Relaxed structures: CdMg3O4

Shear strain was applied to CdMg3O4 between [010] and [001]. The strain is the decrease of the right angle between them, in hundredths of a radian. Indices refer to the conventional cell of the ordered crystal (Cm). On the hexagonal axes of the simpler crystal in which Mg and Cd aren't told apart, [001] is of the type <10-10> and [010] is of the type <11-20>. Only the atoms relaxed in the strained cells.

CdMg3O4 (Cm), +1.8% shear strain between [010] and [001], relaxed in PBE (Quantum ESPRESSO):
8
Lattice="3.3756 0.0304 0 -0.0529 -5.8755 0.0001 -1.6617 2.8887 -5.3797" pbc="T T T"
Mg -0.012 -2.002 -5.326
O 1.701 0.837 -3.481
O -0.002 -1.851 -3.319
Cd -0.052 -3.945 -2.67
Mg 1.678 -0.967 -2.708
O 1.674 -0.94 -0.663
O -0.044 -3.94 -0.459
Mg -0.011 -1.952 -0.073

CdMg3O4 (Cm), +3.6% shear strain between [010] and [001], relaxed in PBE (Quantum ESPRESSO):
8
Lattice="3.3756 0.0608 0 -0.1058 -5.8755 0.0001 -1.6355 2.8735 -5.3797" pbc="T T T"
Mg -0.025 -2.003 -5.326
O 1.714 0.852 -3.481
O -0.005 -1.852 -3.318
Cd -0.105 -3.945 -2.67
Mg 1.668 -0.951 -2.708
O 1.659 -0.924 -0.663
O -0.089 -3.939 -0.459
Mg -0.021 -1.952 -0.074

CdMg3O4 (Cm), +5.4% shear strain between [010] and [001], relaxed in PBE (Quantum ESPRESSO):
8
Lattice="3.3756 0.0911 0 -0.1587 -5.8755 0.0001 -1.6094 2.8583 -5.3797" pbc="T T T"
Mg -0.037 -2.003 -5.326
O 1.727 0.867 -3.481
O -0.007 -1.853 -3.318
Cd -0.157 -3.945 -2.67
Mg 1.658 -0.936 -2.708
O 1.645 -0.908 -0.663
O -0.133 -3.939 -0.459
Mg -0.032 -1.953 -0.074
